Relaxed structures from a DFT study of Gd on Ge's site in Ge (Fd-3m)

They can include metastable forms and reference structures, such as a clean host or a free molecule. Learned potentials proposed many of the starting structures, and made any amorphous part.

A periodic cell (GdGe53, charge -1), relaxed in r2SCAN:
54
Lattice="8.5147 -8.5147 0 8.5147 0 8.5147 0 -8.5147 8.5147" pbc="T T T"
Gd 8.262 -8.772 1.759
Ge 7.872 -6.138 2.054
Ge 2.379 -0.648 2.058
Ge 4.957 -3.559 2.166
Ge 9.404 -10.697 3.594
Ge 6.335 -7.617 3.588
Ge 3.531 -4.983 3.595
Ge 7.843 -9.182 4.923
Ge 10.674 -6.357 4.928
Ge 7.792 -3.541 4.988
Ge 4.977 -0.721 4.989
Ge 4.839 -6.407 5.097
Ge 2.109 -3.676 5.099
Ge 6.421 -10.604 6.329
Ge 12.062 -10.667 6.402
Ge 9.257 -7.77 6.368
Ge 6.36 -4.968 6.402
Ge 3.388 -7.801 6.546
Ge 9.226 -13.64 6.551
Ge 7.945 -0.573 7.596
Ge 7.817 -12.034 7.748
Ge 4.989 -9.212 7.749
Ge 10.656 -9.209 7.792
Ge 7.818 -6.374 7.793
Ge 13.531 -6.343 7.763
Ge 4.857 -3.657 7.834
Ge 10.684 -3.501 7.763
Ge 1.655 -6.859 8.204
Ge 14.893 -10.648 8.989
Ge 11.888 -13.655 9.148
Ge 6.365 -13.376 9.217
Ge 3.652 -10.668 9.219
Ge 9.232 -10.64 9.216
Ge 6.387 -7.798 9.217
Ge 12.094 -7.759 9.185
Ge 9.266 -4.934 9.186
Ge 10.684 -12.064 10.598
Ge 7.814 -9.215 10.629
Ge 13.532 -9.179 10.578
Ge 10.658 -6.37 10.62
Ge 4.963 -6.346 10.6
Ge 7.847 -3.496 10.579
Ge 14.936 -13.437 11.985
Ge 12.106 -10.605 11.985
Ge 12.158 -16.305 12.097
Ge 9.242 -13.387 12.096
Ge 6.395 -10.635 12.073
Ge 9.237 -7.79 12.054
Ge 13.522 -12.021 13.405
Ge 10.704 -9.206 13.43
Ge 7.823 -6.321 13.43
Ge 14.912 -16.289 14.815
Ge 9.253 -10.636 14.816
Ge 12.106 -13.438 14.86

A periodic cell (GdGe127, charge -1), relaxed in r2SCAN:
128
Lattice="11.353 -11.353 0 11.353 0 11.353 0 -11.353 11.353" pbc="T T T"
Gd 11.274 -11.435 1.533
Ge 10.633 -8.92 2.148
Ge 7.763 -6.359 2.146
Ge 4.996 -3.591 2.147
Ge 2.435 -0.726 2.151
Ge 12.203 -13.502 3.573
Ge 9.208 -10.5 3.571
Ge 6.363 -7.802 3.568
Ge 3.551 -4.99 3.569
Ge 10.678 -12.028 4.918
Ge 7.741 -9.212 5.031
Ge 13.492 -9.217 4.96
Ge 4.942 -6.412 5.006
Ge 10.636 -6.352 5.019
Ge 2.141 -3.614 5.033
Ge 7.799 -3.554 4.974
Ge 5.001 -0.718 5.019
Ge 9.249 -13.458 6.35
Ge 12.06 -16.373 6.447
Ge 14.903 -13.492 6.411
Ge 6.337 -10.647 6.446
Ge 12.075 -10.632 6.39
Ge 3.525 -7.829 6.444
Ge 9.214 -7.803 6.411
Ge 6.377 -4.976 6.401
Ge 10.645 -14.887 7.79
Ge 7.821 -12.064 7.79
Ge 13.479 -12.063 7.813
Ge 10.643 -9.227 7.812
Ge 16.323 -9.219 7.81
Ge 7.769 -6.413 7.828
Ge 13.489 -6.385 7.809
Ge 4.941 -3.583 7.828
Ge 10.632 -3.585 7.784
Ge 7.77 -0.721 7.784
Ge 4.88 -9.282 7.891
Ge 2.073 -6.474 7.893
Ge 9.229 -16.303 9.218
Ge 6.403 -13.478 9.219
Ge 12.063 -13.486 9.237
Ge 17.72 -13.496 9.222
Ge 9.219 -10.643 9.236
Ge 14.902 -10.641 9.234
Ge 12.065 -7.804 9.233
Ge 9.211 -4.988 9.222
Ge 14.88 -16.37 9.252
Ge 6.335 -7.827 9.251
Ge 12.085 -19.298 9.378
Ge 3.408 -10.621 9.376
Ge 10.644 -0.712 10.361
Ge 10.646 -17.735 10.617
Ge 7.802 -14.904 10.643
Ge 4.97 -12.06 10.618
Ge 10.638 -12.067 10.648
Ge 16.321 -12.065 10.647
Ge 19.173 -9.22 10.637
Ge 10.642 -6.386 10.647
Ge 16.323 -6.384 10.642
Ge 7.745 -3.61 10.627
Ge 13.488 -3.534 10.637
Ge 13.477 -14.915 10.65
Ge 7.79 -9.229 10.651
Ge 13.479 -9.227 10.651
Ge 4.882 -6.471 10.701
Ge 1.762 -9.592 10.997
Ge 20.562 -13.496 11.908
Ge 14.755 -19.303 12.029
Ge 9.159 -19.059 12.057
Ge 17.688 -16.372 12.065
Ge 6.383 -16.323 12.073
Ge 12.055 -16.332 12.076
Ge 3.649 -13.549 12.058
Ge 9.219 -13.487 12.075
Ge 14.898 -13.486 12.069
Ge 6.373 -10.652 12.075
Ge 12.058 -10.649 12.074
Ge 17.747 -10.634 12.059
Ge 9.22 -7.808 12.069
Ge 14.903 -7.803 12.07
Ge 12.074 -4.96 12.058
Ge 19.213 -12.035 13.447
Ge 10.671 -3.494 13.445
Ge 13.507 -17.742 13.473
Ge 10.641 -14.906 13.489
Ge 16.333 -14.893 13.481
Ge 7.801 -12.064 13.487
Ge 13.478 -12.069 13.488
Ge 4.964 -9.199 13.473
Ge 10.638 -9.228 13.487
Ge 16.318 -9.231 13.484
Ge 7.814 -6.374 13.481
Ge 13.477 -6.388 13.485
Ge 17.75 -19.151 14.899
Ge 9.22 -16.322 14.916
Ge 14.909 -16.31 14.899
Ge 20.6 -16.281 14.877
Ge 6.385 -13.486 14.916
Ge 12.056 -13.485 14.916
Ge 17.778 -13.459 14.877
Ge 9.221 -10.649 14.915
Ge 14.897 -10.646 14.912
Ge 12.061 -7.81 14.912
Ge 15.004 -21.984 14.978
Ge 12.077 -19.056 14.98
Ge 16.329 -17.731 16.313
Ge 13.483 -14.905 16.323
Ge 19.17 -14.889 16.305
Ge 10.641 -12.064 16.335
Ge 16.339 -12.063 16.307
Ge 7.802 -9.223 16.324
Ge 13.478 -9.229 16.334
Ge 10.643 -6.367 16.305
Ge 14.909 -19.152 17.744
Ge 20.582 -19.145 17.729
Ge 17.749 -16.311 17.734
Ge 9.216 -13.491 17.749
Ge 14.914 -13.478 17.728
Ge 17.74 -21.996 17.756
Ge 12.065 -16.32 17.757
Ge 12.059 -10.647 17.761
Ge 16.33 -14.894 19.15
Ge 19.165 -17.73 19.15
Ge 13.514 -12.057 19.156
Ge 10.649 -9.192 19.156
Ge 20.521 -21.986 20.485
Ge 12.074 -13.54 20.485
Ge 17.747 -19.152 20.582
Ge 14.909 -16.313 20.581

A periodic cell (GdGe53, charge -1), relaxed in r2SCAN:
54
Lattice="8.5147 -8.5147 0 8.5147 0 8.5147 0 -8.5147 8.5147" pbc="T T T"
Gd 8.478 -8.603 0.617
Ge 7.914 -6.299 2.01
Ge 2.271 -0.638 2.01
Ge 5.061 -3.491 2.161
Ge 9.344 -10.598 3.476
Ge 6.462 -7.722 3.482
Ge 3.606 -4.946 3.53
Ge 7.878 -9.186 4.872
Ge 4.985 -6.406 4.946
Ge 10.704 -6.372 4.905
Ge 2.147 -3.562 4.941
Ge 7.91 -3.535 4.997
Ge 5.03 -0.645 5.008
Ge 6.463 -10.597 6.319
Ge 9.281 -7.785 6.343
Ge 9.295 -13.515 6.399
Ge 12.089 -10.647 6.361
Ge 3.542 -7.77 6.398
Ge 6.417 -4.977 6.362
Ge 7.008 -1.549 6.954
Ge 7.853 -12.044 7.733
Ge 5.018 -9.208 7.734
Ge 10.676 -9.218 7.77
Ge 7.847 -6.392 7.77
Ge 13.532 -6.298 7.836
Ge 4.85 -3.701 7.783
Ge 10.776 -3.551 7.829
Ge 1.859 -6.682 7.87
Ge 11.912 -13.671 9.143
Ge 14.776 -10.805 9.232
Ge 3.68 -10.633 9.244
Ge 9.263 -10.647 9.201
Ge 6.42 -7.804 9.204
Ge 12.103 -7.787 9.192
Ge 9.282 -4.968 9.192
Ge 6.441 -13.389 9.251
Ge 10.674 -12.111 10.584
Ge 7.847 -9.222 10.619
Ge 13.51 -9.212 10.626
Ge 4.96 -6.391 10.587
Ge 10.69 -6.381 10.63
Ge 7.859 -3.557 10.622
Ge 14.922 -13.497 12.014
Ge 12.084 -10.668 12.011
Ge 12.112 -16.336 12.056
Ge 9.251 -13.484 12.051
Ge 6.468 -10.603 12.125
Ge 9.266 -7.806 12.056
Ge 13.545 -12.042 13.432
Ge 10.713 -9.229 13.448
Ge 7.848 -6.356 13.447
Ge 12.132 -13.465 14.867
Ge 9.371 -10.635 14.949
Ge 14.97 -16.214 14.956

A periodic cell (GdGe53, atomic moments summing to 0.7 μB), relaxed in r2SCAN:
54
Lattice="8.5147 -8.5147 0 8.5147 0 8.5147 0 -8.5147 8.5147" pbc="T T T"
Gd 8.679 -8.371 1.523
Ge 4.931 -3.566 2.143
Ge 7.571 -6.022 2.247
Ge 2.505 -0.967 2.284
Ge 9.302 -10.727 3.604
Ge 6.312 -7.712 3.592
Ge 3.512 -4.997 3.569
Ge 7.845 -9.178 4.917
Ge 10.634 -6.388 4.897
Ge 7.78 -3.544 4.963
Ge 4.973 -0.727 4.97
Ge 4.844 -6.406 5.078
Ge 2.107 -3.672 5.087
Ge 6.4 -10.618 6.312
Ge 12.059 -10.656 6.386
Ge 9.244 -7.779 6.373
Ge 6.362 -4.964 6.385
Ge 9.209 -13.624 6.518
Ge 3.397 -7.807 6.513
Ge 7.863 -0.65 7.585
Ge 4.985 -9.206 7.748
Ge 13.464 -6.386 7.721
Ge 10.63 -3.564 7.716
Ge 7.811 -12.032 7.751
Ge 10.646 -9.217 7.781
Ge 7.799 -6.38 7.78
Ge 4.915 -3.59 7.819
Ge 1.771 -6.731 8.108
Ge 11.943 -13.592 9.126
Ge 6.285 -13.389 9.119
Ge 3.624 -10.733 9.11
Ge 14.941 -10.598 9.061
Ge 9.221 -10.634 9.207
Ge 6.387 -7.806 9.21
Ge 12.073 -7.78 9.187
Ge 9.241 -4.957 9.184
Ge 10.679 -12.052 10.575
Ge 7.803 -9.224 10.621
Ge 13.543 -9.181 10.563
Ge 10.636 -6.389 10.612
Ge 4.968 -6.348 10.574
Ge 7.841 -3.487 10.561
Ge 14.927 -13.441 11.987
Ge 6.381 -10.644 12.04
Ge 12.101 -10.607 11.987
Ge 9.22 -7.804 12.045
Ge 12.155 -16.293 12.069
Ge 9.247 -13.389 12.063
Ge 13.501 -12.037 13.399
Ge 10.675 -9.216 13.428
Ge 7.807 -6.348 13.428
Ge 14.887 -16.307 14.812
Ge 12.071 -13.468 14.81
Ge 9.227 -10.657 14.804

A periodic cell (GdGe127, atomic moments summing to 0.7 μB), relaxed in r2SCAN:
128
Lattice="11.353 -11.353 0 11.353 0 11.353 0 -11.353 11.353" pbc="T T T"
Gd 11.493 -11.242 1.493
Ge 7.746 -6.365 2.154
Ge 4.984 -3.602 2.151
Ge 10.454 -8.876 2.25
Ge 2.498 -0.933 2.291
Ge 12.145 -13.549 3.603
Ge 9.168 -10.55 3.59
Ge 6.351 -7.817 3.57
Ge 3.535 -5 3.569
Ge 10.662 -12.039 4.937
Ge 7.728 -9.216 5.049
Ge 13.471 -9.231 4.957
Ge 4.931 -6.421 5.01
Ge 10.626 -6.356 5.018
Ge 7.787 -3.564 4.974
Ge 4.998 -0.725 5.02
Ge 2.138 -3.632 5.057
Ge 9.229 -13.475 6.357
Ge 14.9 -13.494 6.414
Ge 12.064 -10.641 6.392
Ge 3.511 -7.841 6.436
Ge 9.21 -7.804 6.413
Ge 6.367 -4.984 6.401
Ge 12.046 -16.39 6.459
Ge 6.32 -10.658 6.453
Ge 10.636 -14.895 7.795
Ge 7.809 -12.07 7.796
Ge 13.473 -12.069 7.813
Ge 10.636 -9.232 7.811
Ge 16.31 -9.225 7.797
Ge 7.77 -6.408 7.832
Ge 13.479 -6.397 7.795
Ge 4.945 -3.581 7.833
Ge 10.619 -3.584 7.782
Ge 7.771 -0.732 7.786
Ge 4.875 -9.275 7.891
Ge 2.078 -6.483 7.897
Ge 14.877 -16.367 9.247
Ge 9.216 -16.314 9.213
Ge 6.392 -13.49 9.214
Ge 12.054 -13.49 9.231
Ge 17.722 -13.495 9.231
Ge 9.215 -10.65 9.231
Ge 14.896 -10.644 9.225
Ge 6.337 -7.828 9.246
Ge 12.06 -7.81 9.225
Ge 9.209 -4.984 9.23
Ge 12.065 -19.295 9.363
Ge 3.413 -10.638 9.354
Ge 10.67 -0.684 10.409
Ge 10.641 -17.734 10.623
Ge 7.799 -14.908 10.645
Ge 13.471 -14.917 10.644
Ge 4.972 -12.061 10.619
Ge 10.636 -12.069 10.644
Ge 16.309 -12.068 10.643
Ge 7.788 -9.234 10.643
Ge 13.472 -9.232 10.641
Ge 19.141 -9.24 10.617
Ge 10.637 -6.396 10.642
Ge 16.31 -6.395 10.636
Ge 7.775 -3.578 10.646
Ge 13.462 -3.567 10.613
Ge 4.905 -6.447 10.688
Ge 1.821 -9.537 10.955
Ge 20.599 -13.458 11.943
Ge 14.785 -19.27 12.021
Ge 9.115 -19.06 12.008
Ge 3.64 -13.588 12
Ge 17.705 -16.353 12.064
Ge 6.374 -16.33 12.059
Ge 12.049 -16.329 12.072
Ge 9.216 -13.489 12.068
Ge 14.89 -13.49 12.062
Ge 6.377 -10.656 12.072
Ge 12.055 -10.65 12.068
Ge 17.731 -10.641 12.058
Ge 9.214 -7.814 12.061
Ge 14.892 -7.812 12.061
Ge 12.063 -4.975 12.058
Ge 19.196 -12.042 13.447
Ge 10.66 -3.511 13.445
Ge 13.499 -17.742 13.464
Ge 10.634 -14.906 13.484
Ge 16.326 -14.894 13.475
Ge 7.799 -12.071 13.484
Ge 13.475 -12.071 13.48
Ge 4.964 -9.204 13.46
Ge 10.634 -9.229 13.48
Ge 16.306 -9.233 13.48
Ge 7.811 -6.38 13.476
Ge 13.471 -6.4 13.481
Ge 17.744 -19.158 14.895
Ge 9.214 -16.325 14.908
Ge 14.903 -16.314 14.894
Ge 20.591 -16.295 14.882
Ge 6.38 -13.49 14.907
Ge 12.054 -13.488 14.905
Ge 17.764 -13.464 14.88
Ge 9.217 -10.651 14.905
Ge 14.89 -10.65 14.906
Ge 12.055 -7.816 14.907
Ge 14.992 -21.981 14.961
Ge 12.07 -19.069 14.959
Ge 16.321 -17.738 16.305
Ge 13.477 -14.906 16.316
Ge 19.158 -14.898 16.301
Ge 10.633 -12.072 16.319
Ge 16.326 -12.065 16.307
Ge 7.8 -9.229 16.317
Ge 13.465 -9.24 16.329
Ge 10.64 -6.379 16.307
Ge 14.898 -19.161 17.725
Ge 20.576 -19.154 17.727
Ge 17.738 -16.32 17.73
Ge 9.21 -13.494 17.734
Ge 14.905 -13.482 17.726
Ge 17.741 -21.997 17.753
Ge 12.06 -16.319 17.75
Ge 12.046 -10.658 17.751
Ge 19.155 -17.739 19.145
Ge 16.319 -14.903 19.144
Ge 13.496 -12.068 19.152
Ge 10.639 -9.209 19.154
Ge 20.523 -22 20.496
Ge 12.055 -13.537 20.492
Ge 17.729 -19.158 20.566
Ge 14.9 -16.331 20.564

A periodic cell (GdGe53, atomic moments summing to 0.7 μB), relaxed in r2SCAN:
54
Lattice="8.5147 -8.5147 0 8.5147 0 8.5147 0 -8.5147 8.5147" pbc="T T T"
Gd 0.465 -0.368 0.305
Ge 7.872 -6.615 1.898
Ge 5.002 -3.516 2.157
Ge 2.32 -0.583 2.332
Ge 6.4 -7.724 3.543
Ge 9.279 -10.56 3.584
Ge 3.558 -4.93 3.564
Ge 7.849 -3.683 4.858
Ge 7.798 -9.167 4.973
Ge 4.953 -6.375 4.99
Ge 10.649 -6.345 4.989
Ge 2.147 -3.521 4.995
Ge 5.108 -0.676 5.126
Ge 9.265 -13.447 6.427
Ge 6.392 -10.592 6.405
Ge 12.065 -10.613 6.431
Ge 9.233 -7.773 6.408
Ge 3.496 -7.724 6.435
Ge 6.377 -4.939 6.403
Ge 6.978 -1.504 6.986
Ge 7.798 -12.041 7.809
Ge 4.958 -9.164 7.801
Ge 10.632 -9.202 7.832
Ge 7.797 -6.364 7.814
Ge 1.892 -6.524 7.906
Ge 13.481 -6.288 7.857
Ge 4.881 -3.616 7.86
Ge 10.667 -3.51 7.864
Ge 11.941 -13.584 9.206
Ge 9.22 -10.637 9.247
Ge 12.068 -7.771 9.231
Ge 9.222 -4.947 9.242
Ge 6.436 -13.468 9.287
Ge 14.803 -10.679 9.303
Ge 3.567 -10.566 9.278
Ge 6.384 -7.776 9.254
Ge 10.617 -12.102 10.643
Ge 7.807 -9.207 10.656
Ge 13.461 -9.183 10.688
Ge 10.652 -6.359 10.66
Ge 4.962 -6.344 10.651
Ge 7.851 -3.493 10.675
Ge 9.193 -13.658 11.923
Ge 12.032 -10.648 12.05
Ge 14.905 -13.421 12.067
Ge 6.422 -10.63 12.103
Ge 9.222 -7.78 12.075
Ge 12.2 -16.238 12.224
Ge 13.487 -12.004 13.488
Ge 10.663 -9.196 13.48
Ge 7.84 -6.302 13.47
Ge 9.266 -10.752 14.79
Ge 12.073 -13.419 14.918
Ge 15.018 -16.142 15.026

A periodic cell (GdGe53, charge +1), relaxed in HSE06:
54
Lattice="8.5147 -8.5147 0 8.5147 0 8.5147 0 -8.5147 8.5147" pbc="T T T"
Gd 9.089 -7.655 1.859
Ge 2.49 -1.069 2.056
Ge 5.129 -3.709 2.254
Ge 7.144 -5.727 2.47
Ge 9.278 -10.691 3.474
Ge 6.228 -7.779 3.563
Ge 3.514 -5.031 3.586
Ge 7.866 -9.167 4.833
Ge 10.586 -6.451 4.831
Ge 2.133 -3.578 4.988
Ge 5.006 -0.714 4.99
Ge 4.85 -6.421 5.106
Ge 7.836 -3.431 5.114
Ge 6.41 -10.607 6.233
Ge 9.266 -13.563 6.407
Ge 12.078 -10.656 6.369
Ge 9.218 -7.798 6.355
Ge 6.376 -4.962 6.382
Ge 3.437 -7.841 6.521
Ge 7.891 -11.964 7.65
Ge 13.394 -6.463 7.649
Ge 5.036 -9.242 7.748
Ge 10.65 -9.224 7.744
Ge 10.66 -3.626 7.744
Ge 7.803 -6.386 7.771
Ge 4.967 -3.552 7.806
Ge 1.902 -6.579 7.99
Ge 7.997 -0.484 8.002
Ge 6.369 -13.452 8.861
Ge 12.013 -13.535 9.115
Ge 3.798 -10.9 9.084
Ge 14.953 -10.598 9.114
Ge 9.231 -10.615 9.198
Ge 6.405 -7.816 9.205
Ge 12.041 -7.802 9.198
Ge 9.232 -4.988 9.206
Ge 10.671 -12.05 10.558
Ge 7.825 -9.213 10.625
Ge 13.471 -9.249 10.555
Ge 4.963 -6.376 10.564
Ge 10.63 -6.407 10.626
Ge 7.794 -3.544 10.566
Ge 12.116 -16.379 11.99
Ge 14.916 -13.498 11.998
Ge 12.05 -10.628 12.037
Ge 9.197 -13.323 12.082
Ge 6.454 -10.614 12.101
Ge 9.228 -7.811 12.079
Ge 13.493 -12.071 13.379
Ge 10.646 -9.232 13.487
Ge 7.798 -6.379 13.457
Ge 12.03 -13.507 14.743
Ge 14.987 -16.364 14.924
Ge 9.259 -10.534 15.044

A periodic cell (GdGe53, net moment 1 μB), relaxed in HSE06:
54
Lattice="8.5147 -8.5147 0 8.5147 0 8.5147 0 -8.5147 8.5147" pbc="T T T"
Gd 8.903 -7.492 1.714
Ge 2.333 -0.899 2.021
Ge 5.079 -3.664 2.12
Ge 7.029 -5.609 2.802
Ge 9.29 -10.681 3.48
Ge 3.555 -5.01 3.538
Ge 6.285 -7.862 3.594
Ge 7.873 -9.239 4.895
Ge 10.666 -6.459 4.9
Ge 2.148 -3.585 4.943
Ge 5.016 -0.731 4.94
Ge 4.873 -6.433 5.056
Ge 7.855 -3.462 5.059
Ge 12.089 -10.664 6.342
Ge 6.402 -10.642 6.305
Ge 9.283 -13.536 6.368
Ge 9.235 -7.816 6.369
Ge 6.393 -4.977 6.362
Ge 3.448 -7.818 6.488
Ge 7.875 -12.034 7.691
Ge 13.46 -6.459 7.688
Ge 4.996 -9.237 7.754
Ge 10.667 -9.247 7.755
Ge 7.812 -6.395 7.775
Ge 4.979 -3.563 7.777
Ge 10.659 -3.584 7.754
Ge 1.913 -6.543 7.934
Ge 7.964 -0.5 7.933
Ge 6.448 -13.543 9.006
Ge 12.029 -13.537 9.102
Ge 3.694 -10.792 9.138
Ge 14.958 -10.614 9.101
Ge 9.232 -10.641 9.196
Ge 6.395 -7.819 9.201
Ge 12.062 -7.81 9.194
Ge 9.236 -4.979 9.201
Ge 10.685 -12.066 10.561
Ge 13.488 -9.264 10.557
Ge 7.822 -9.226 10.615
Ge 4.958 -6.379 10.574
Ge 10.643 -6.405 10.615
Ge 7.802 -3.537 10.575
Ge 12.113 -16.383 12.001
Ge 14.918 -13.497 11.998
Ge 12.063 -10.64 12.045
Ge 9.288 -13.392 12.109
Ge 6.435 -10.662 12.051
Ge 9.229 -7.812 12.059
Ge 13.501 -12.079 13.405
Ge 7.804 -6.382 13.45
Ge 10.649 -9.229 13.473
Ge 12.069 -13.499 14.819
Ge 14.961 -16.379 14.881
Ge 9.242 -10.55 15.003

A periodic cell (GdGe53, charge -1), relaxed in HSE06:
54
Lattice="8.5147 -8.5147 0 8.5147 0 8.5147 0 -8.5147 8.5147" pbc="T T T"
Gd 9.706 -8.329 1.562
Ge 7.789 -6.343 1.986
Ge 4.917 -3.499 2.04
Ge 3.036 -1.609 3.047
Ge 6.348 -7.704 3.484
Ge 3.515 -4.921 3.521
Ge 9.136 -10.664 3.585
Ge 7.741 -9.141 4.917
Ge 4.911 -6.36 4.922
Ge 10.559 -6.31 4.921
Ge 7.776 -3.483 4.914
Ge 2.064 -3.602 5.03
Ge 5.005 -0.64 5.015
Ge 6.369 -10.623 6.336
Ge 6.356 -4.931 6.33
Ge 12.041 -10.619 6.372
Ge 9.201 -7.776 6.366
Ge 3.499 -7.737 6.361
Ge 9.207 -13.557 6.458
Ge 4.95 -9.176 7.719
Ge 10.592 -3.538 7.71
Ge 7.784 -12.047 7.759
Ge 10.624 -9.199 7.78
Ge 7.769 -6.35 7.763
Ge 13.473 -6.364 7.755
Ge 4.947 -3.53 7.775
Ge 1.957 -6.582 7.898
Ge 8.001 -0.553 7.868
Ge 11.993 -13.504 9.099
Ge 3.461 -10.571 9.105
Ge 14.929 -10.574 9.092
Ge 6.341 -13.44 9.181
Ge 9.199 -10.627 9.195
Ge 6.362 -7.791 9.193
Ge 12.054 -7.776 9.195
Ge 9.213 -4.945 9.191
Ge 10.634 -12.066 10.577
Ge 7.783 -9.206 10.61
Ge 13.502 -9.204 10.574
Ge 10.631 -6.363 10.61
Ge 4.937 -6.34 10.571
Ge 7.764 -3.514 10.568
Ge 14.892 -13.467 12.035
Ge 9.136 -13.426 12.002
Ge 6.334 -10.604 12.031
Ge 12.047 -10.612 11.984
Ge 9.213 -7.791 12.037
Ge 12.065 -16.222 12.088
Ge 13.458 -12.031 13.411
Ge 10.644 -9.215 13.441
Ge 7.793 -6.373 13.453
Ge 12.05 -13.46 14.846
Ge 9.166 -10.6 14.862
Ge 14.969 -16.307 14.963

A periodic cell (GdGe53, charge -2, net moment 1 μB), relaxed in HSE06:
54
Lattice="8.5147 -8.5147 0 8.5147 0 8.5147 0 -8.5147 8.5147" pbc="T T T"
Gd 9.832 -8.475 1.511
Ge 7.891 -6.439 1.929
Ge 4.913 -3.501 2.025
Ge 3.051 -1.604 3.062
Ge 6.387 -7.696 3.468
Ge 3.534 -4.924 3.527
Ge 9.148 -10.672 3.62
Ge 7.748 -9.147 4.917
Ge 4.927 -6.379 4.915
Ge 10.562 -6.282 4.933
Ge 7.784 -3.485 4.902
Ge 2.086 -3.599 5.039
Ge 4.975 -0.638 5.008
Ge 6.375 -10.611 6.343
Ge 6.357 -4.927 6.329
Ge 12.057 -10.63 6.399
Ge 9.203 -7.768 6.364
Ge 3.494 -7.727 6.369
Ge 9.206 -13.546 6.455
Ge 4.938 -9.183 7.72
Ge 10.587 -3.517 7.696
Ge 7.774 -12.053 7.769
Ge 10.623 -9.197 7.785
Ge 7.766 -6.351 7.769
Ge 13.476 -6.348 7.761
Ge 4.957 -3.538 7.809
Ge 1.926 -6.585 7.907
Ge 7.998 -0.498 7.871
Ge 11.986 -13.518 9.11
Ge 3.434 -10.571 9.089
Ge 14.945 -10.555 9.093
Ge 6.379 -13.48 9.216
Ge 9.198 -10.63 9.201
Ge 6.349 -7.794 9.197
Ge 12.059 -7.773 9.197
Ge 9.217 -4.934 9.185
Ge 10.629 -12.074 10.591
Ge 7.776 -9.209 10.616
Ge 13.511 -9.199 10.584
Ge 4.92 -6.355 10.594
Ge 10.632 -6.356 10.61
Ge 7.778 -3.498 10.573
Ge 9.117 -13.454 11.989
Ge 14.891 -13.459 12.019
Ge 6.32 -10.61 12.036
Ge 12.051 -10.614 11.99
Ge 9.211 -7.786 12.04
Ge 12.019 -16.209 12.121
Ge 13.461 -12.035 13.425
Ge 10.642 -9.215 13.446
Ge 7.782 -6.363 13.45
Ge 12.033 -13.457 14.864
Ge 9.139 -10.58 14.87
Ge 14.941 -16.3 14.95

A periodic cell (GdGe53, charge +1), relaxed in DD-RSH-CAM:
54
Lattice="8.5147 -8.5147 0 8.5147 0 8.5147 0 -8.5147 8.5147" pbc="T T T"
Gd 9.086 -7.651 1.893
Ge 2.501 -1.08 2.043
Ge 5.129 -3.711 2.251
Ge 7.133 -5.716 2.482
Ge 9.279 -10.687 3.468
Ge 6.226 -7.78 3.563
Ge 3.513 -5.03 3.586
Ge 7.868 -9.165 4.829
Ge 10.584 -6.453 4.826
Ge 2.13 -3.577 4.988
Ge 5.005 -0.712 4.99
Ge 4.844 -6.426 5.11
Ge 7.841 -3.425 5.12
Ge 6.413 -10.605 6.228
Ge 9.272 -13.57 6.411
Ge 12.079 -10.657 6.369
Ge 9.218 -7.798 6.356
Ge 6.375 -4.961 6.377
Ge 3.427 -7.839 6.53
Ge 7.894 -11.963 7.645
Ge 13.394 -6.466 7.644
Ge 5.038 -9.24 7.744
Ge 10.651 -9.224 7.745
Ge 10.658 -3.628 7.739
Ge 7.801 -6.385 7.77
Ge 4.968 -3.554 7.807
Ge 1.882 -6.596 8.007
Ge 8.014 -0.464 8.02
Ge 6.368 -13.45 8.855
Ge 12.005 -13.543 9.104
Ge 3.812 -10.914 9.069
Ge 14.961 -10.59 9.103
Ge 9.232 -10.616 9.199
Ge 6.404 -7.814 9.205
Ge 12.043 -7.802 9.198
Ge 9.23 -4.988 9.206
Ge 10.674 -12.054 10.555
Ge 13.475 -9.252 10.552
Ge 7.825 -9.212 10.625
Ge 4.959 -6.373 10.561
Ge 10.629 -6.407 10.626
Ge 7.792 -3.541 10.563
Ge 12.112 -16.38 11.985
Ge 14.916 -13.498 11.996
Ge 12.05 -10.627 12.034
Ge 9.198 -13.321 12.083
Ge 6.454 -10.614 12.101
Ge 9.228 -7.811 12.082
Ge 13.493 -12.071 13.379
Ge 10.646 -9.233 13.488
Ge 7.797 -6.379 13.46
Ge 12.028 -13.51 14.738
Ge 14.994 -16.37 14.929
Ge 9.257 -10.524 15.054

A periodic cell (GdGe53, net moment 1 μB), relaxed in DD-RSH-CAM:
54
Lattice="8.5147 -8.5147 0 8.5147 0 8.5147 0 -8.5147 8.5147" pbc="T T T"
Gd 8.901 -7.49 1.759
Ge 2.342 -0.908 2.006
Ge 5.085 -3.67 2.115
Ge 7.018 -5.597 2.822
Ge 9.29 -10.674 3.472
Ge 3.555 -5.006 3.537
Ge 6.282 -7.862 3.594
Ge 7.876 -9.235 4.891
Ge 10.662 -6.462 4.896
Ge 2.144 -3.583 4.942
Ge 5.015 -0.727 4.938
Ge 4.867 -6.433 5.058
Ge 7.856 -3.456 5.061
Ge 12.09 -10.664 6.34
Ge 6.406 -10.64 6.302
Ge 9.289 -13.542 6.373
Ge 9.234 -7.816 6.371
Ge 6.394 -4.977 6.355
Ge 3.439 -7.815 6.495
Ge 7.877 -12.035 7.689
Ge 4.998 -9.234 7.749
Ge 13.461 -6.461 7.685
Ge 10.655 -3.586 7.749
Ge 10.668 -9.249 7.757
Ge 7.811 -6.394 7.775
Ge 4.981 -3.565 7.776
Ge 1.892 -6.561 7.951
Ge 7.982 -0.479 7.95
Ge 6.461 -13.556 9.006
Ge 12.021 -13.544 9.091
Ge 3.706 -10.804 9.124
Ge 14.965 -10.606 9.089
Ge 9.231 -10.643 9.197
Ge 6.394 -7.818 9.202
Ge 12.063 -7.809 9.194
Ge 9.235 -4.978 9.202
Ge 10.688 -12.07 10.557
Ge 13.492 -9.267 10.552
Ge 7.821 -9.226 10.616
Ge 4.954 -6.376 10.57
Ge 10.642 -6.404 10.616
Ge 7.799 -3.533 10.572
Ge 12.107 -16.383 11.993
Ge 14.918 -13.497 11.996
Ge 12.063 -10.64 12.042
Ge 9.289 -13.39 12.109
Ge 6.431 -10.663 12.05
Ge 9.229 -7.812 12.06
Ge 13.501 -12.079 13.406
Ge 10.65 -9.231 13.473
Ge 7.803 -6.381 13.452
Ge 12.067 -13.502 14.815
Ge 14.967 -16.385 14.885
Ge 9.238 -10.541 15.011
